Relaxed structures: MgGa2SnN4

In MgGa2SnN4, a fraction x of the Sn atoms was replaced by Ge. Every composition used one cell of 16 atoms with 2 of these sites, and the atoms and the lattice relaxed.

Mg2Ga4SnGeN8 (Amm2), relaxed in PBEsol (VASP):
{"group": "Amm2", "cell": {"a": 6.54, "b": 6.488, "c": 9.157}, "sites": [["Ga", "8f", 0.2602, 0.2485, 0.2503], ["Ge", "2a", 0, 0, 0.9923], ["Mg", "2b", 0.5, 0, 0.0043], ["Mg", "2b", 0.5, 0, 0.5047], ["N", "4c", 0.2309, 0, 0.8728], ["N", "4c", 0.2508, 0, 0.3676], ["N", "4d", 0, 0.2321, 0.1237], ["N", "4e", 0.5, 0.248, 0.6365], ["Sn", "2a", 0, 0, 0.4963]]}

Mg2Ga4SnGeN8 (Amm2), relaxed in r2SCAN (VASP):
{"group": "Amm2", "cell": {"a": 6.543, "b": 6.495, "c": 9.163}, "sites": [["Ga", "8f", 0.2604, 0.2483, 0.2503], ["Ge", "2a", 0, 0, 0.9925], ["Mg", "2b", 0.5, 0, 0.0045], ["Mg", "2b", 0.5, 0, 0.5047], ["N", "4c", 0.2309, 0, 0.8732], ["N", "4c", 0.2509, 0, 0.3681], ["N", "4d", 0, 0.2322, 0.1233], ["N", "4e", 0.5, 0.248, 0.6358], ["Sn", "2a", 0, 0, 0.4963]]}

MgGa2GeN4 (Pmm2), relaxed in HSE06 (VASP):
{"group": "Pmm2", "cell": {"a": 3.178, "b": 6.479, "c": 4.501}, "sites": [["Ga", "2g", 0, 0.2553, 0.9993], ["Ge", "1c", 0.5, 0, 0.5164], ["Mg", "1d", 0.5, 0.5, 0.4916], ["N", "1a", 0, 0, 0.2722], ["N", "1b", 0, 0.5, 0.2199], ["N", "2h", 0.5, 0.2308, 0.7506]]}
